Relaxed structures: Sc3In2Al

One point defect at a time was put into Sc3In2Al: Al vacancy; Sc vacancy (next to 8 In and 4 Sc); Sc-on-In antisite. The perfect cell has 24 atoms. Its lattice was held, and the atoms relaxed.

Sc3In2Al (P4/mmm), relaxed in PBEsol (our DFT code):
{"group": "P4/mmm", "cell": {"a": 3.16, "c": 12.425}, "sites": [["Al", "1d", 0.5, 0.5, 0.5], ["In", "2h", 0.5, 0.5, 0.171], ["Sc", "1a", 0, 0, 0], ["Sc", "2g", 0, 0, 0.345]]}

Sc3In2Al (P4/mmm), relaxed in LDA (CP2K):
{"group": "P4/mmm", "cell": {"a": 3.123, "c": 12.269}, "sites": [["Al", "1d", 0.5, 0.5, 0.5], ["In", "2h", 0.5, 0.5, 0.1711], ["Sc", "1a", 0, 0, 0], ["Sc", "2g", 0, 0, 0.3448]]}

A neutral Al vacancy in Sc3In2Al (P4/mmm), 24-atom cell, relaxed in r2SCAN (our DFT code):
{"group": "I4/mmm", "cell": {"a": 6.363, "c": 25.231}, "sites": [["Al", "2a", 0, 0, 0], ["Al", "4c", 0, 0.5, 0], ["In", "4e", 0, 0, 0.1638], ["In", "4e", 0, 0, 0.3395], ["In", "8g", 0, 0.5, 0.1632], ["Sc", "8f", 0.25, 0.25, 0.25], ["Sc", "16m", 0.25, 0.25, 0.0742]]}

A neutral Al vacancy in Sc3In2Al (P4/mmm), 24-atom cell, relaxed in PBEsol (our DFT code):
{"group": "I4/mmm", "cell": {"a": 6.32, "c": 24.85}, "sites": [["Al", "2a", 0, 0, 0], ["Al", "4c", 0, 0.5, 0], ["In", "4e", 0, 0, 0.1638], ["In", "4e", 0, 0, 0.3392], ["In", "8g", 0, 0.5, 0.1631], ["Sc", "8f", 0.25, 0.25, 0.25], ["Sc", "16m", 0.2491, 0.2491, 0.4254]]}

A neutral Sc vacancy (next to 8 In and 4 Sc) in Sc3In2Al (P4/mmm), 24-atom cell, relaxed in r2SCAN (our DFT code):
{"group": "I4/mmm", "cell": {"a": 6.363, "c": 25.231}, "sites": [["Al", "8f", 0.25, 0.25, 0.25], ["In", "16m", 0.2464, 0.2464, 0.0842], ["Sc", "2b", 0, 0, 0.5], ["Sc", "4c", 0, 0.5, 0], ["Sc", "4e", 0, 0, 0.1724], ["Sc", "4e", 0, 0, 0.3266], ["Sc", "8g", 0, 0.5, 0.1714]]}

A neutral Sc vacancy (next to 8 In and 4 Sc) in Sc3In2Al (P4/mmm), 24-atom cell, relaxed in PBEsol (our DFT code):
{"group": "I4/mmm", "cell": {"a": 6.32, "c": 24.85}, "sites": [["Al", "8f", 0.25, 0.25, 0.25], ["In", "16m", 0.2456, 0.2456, 0.0838], ["Sc", "2b", 0, 0, 0.5], ["Sc", "4c", 0, 0.5, 0], ["Sc", "4e", 0, 0, 0.172], ["Sc", "4e", 0, 0, 0.3273], ["Sc", "8g", 0, 0.5, 0.171]]}

A neutral Sc-on-In antisite in Sc3In2Al (P4/mmm), 24-atom cell, relaxed in r2SCAN (our DFT code):
{"group": "I4mm", "cell": {"a": 6.363, "c": 25.231}, "sites": [["Al", "2a", 0, 0, 0.0015], ["Al", "2a", 0, 0, 0.4994], ["Al", "4b", 0, 0.5, 0.0008], ["In", "2a", 0, 0, 0.1638], ["In", "2a", 0, 0, 0.6629], ["In", "2a", 0, 0, 0.8356], ["In", "4b", 0, 0.5, 0.1636], ["In", "4b", 0, 0.5, 0.3357], ["Sc", "2a", 0, 0, 0.3364], ["Sc", "8c", 0.2469, 0.2469, 0.9243], ["Sc", "8c", 0.2481, 0.2481, 0.7487], ["Sc", "8c", 0.249, 0.249, 0.577]]}

A neutral Sc-on-In antisite in Sc3In2Al (P4/mmm), 24-atom cell, relaxed in PBEsol (our DFT code):
{"group": "I4mm", "cell": {"a": 6.32, "c": 24.85}, "sites": [["Al", "2a", 0, 0, 0.0015], ["Al", "2a", 0, 0, 0.4992], ["Al", "4b", 0, 0.5, 0.0007], ["In", "2a", 0, 0, 0.1645], ["In", "2a", 0, 0, 0.6629], ["In", "2a", 0, 0, 0.8356], ["In", "4b", 0, 0.5, 0.1638], ["In", "4b", 0, 0.5, 0.3357], ["Sc", "2a", 0, 0, 0.3361], ["Sc", "8c", 0.2473, 0.2473, 0.9238], ["Sc", "8c", 0.2476, 0.2476, 0.7488], ["Sc", "8c", 0.2492, 0.2492, 0.5774]]}

A neutral Sc-on-In antisite in Sc3In2Al (P4/mmm), 24-atom cell, relaxed in LDA (CP2K):
{"group": "I4mm", "cell": {"a": 6.246, "c": 24.538}, "sites": [["Al", "2a", 0, 0, 0.0015], ["Al", "2a", 0, 0, 0.4991], ["Al", "4b", 0, 0.5, 0.0007], ["In", "2a", 0, 0, 0.1648], ["In", "2a", 0, 0, 0.6629], ["In", "2a", 0, 0, 0.8356], ["In", "4b", 0, 0.5, 0.1638], ["In", "4b", 0, 0.5, 0.3357], ["Sc", "2a", 0, 0, 0.3359], ["Sc", "8c", 0.2471, 0.2471, 0.9237], ["Sc", "8c", 0.2473, 0.2473, 0.7488], ["Sc", "8c", 0.2493, 0.2493, 0.5775]]}
